MgLaInO4 (I4mm)

This crystal was modelled from MgLaScO4 (I4mm; itself made from MgLa2O4 by substitution) by replacing Sc by Y, then replacing Y by In.

How was it computed?
The geometry is from r2SCAN (VASP, 520 eV cutoff) under symmetry constraints. Single-point runs followed with the hybrid HSE06@PBE (GPAW). Values from PBEsol (VASP) follow a separate relaxation.

Computing times, on virtual CPUs of a shared Intel Xeon server
Method | k-points | One run
r2SCAN (VASP) | 10×10×10 | not given
PBEsol (VASP) | 10×10×10 | not given
TPSS (VASP) | 10×10×10 | not given
HSE06@PBE (GPAW) | 5×5×5 | 15 min on 4 CPUs
One run is the wall time to compute the 7-atom cell from scratch, at fixed geometry with those k-points, plus any analysis of its bands, orbitals and charges, which differs between methods.

A machine-learned potential finds that this structure, once disturbed, distorts and gains at least 164 meV per atom.

Where are the atoms?
The crystal is tetragonal (I4mm). Its primitive cell in JSON:
{"lattice_angstrom": [[0.0, -3.8505, 0.0], [-3.8505, 0.0, 0.0], [1.9252, -1.9252, -5.9614]], "species": ["O", "O", "O", "O", "Mg", "In", "La"], "fractional": [[0.5062, 0.9938, 0.9877], [0.0062, 0.4938, 0.9877], [0.8075, 0.1925, 0.385], [0.177, 0.823, 0.646], [0.0137, 0.9863, 0.9727], [0.6316, 0.3684, 0.7369], [0.3579, 0.6421, 0.2841]]}

What is known of its stability?
At 0 K, the machine-learned potential SevenNet-0 finds it unstable, with imaginary vibration at the zone centre (down to 178i cm⁻¹).

What does the calculation predict?
Band gap (eV): r2SCAN gives 2.08, HSE06@PBE gives 2.91, PBEsol gives 1.50
Formation energy (eV/atom): r2SCAN gives −2.613, PBEsol gives −2.405
Volume per atom (Å³): r2SCAN gives 12.63, PBEsol gives 12.53
Harmonic-mean electron mass (m_e): r2SCAN gives 0.323, PBEsol gives 0.271

In r2SCAN the gap is indirect; the valence edge is mainly O p; the conduction edge is mainly In s and O p.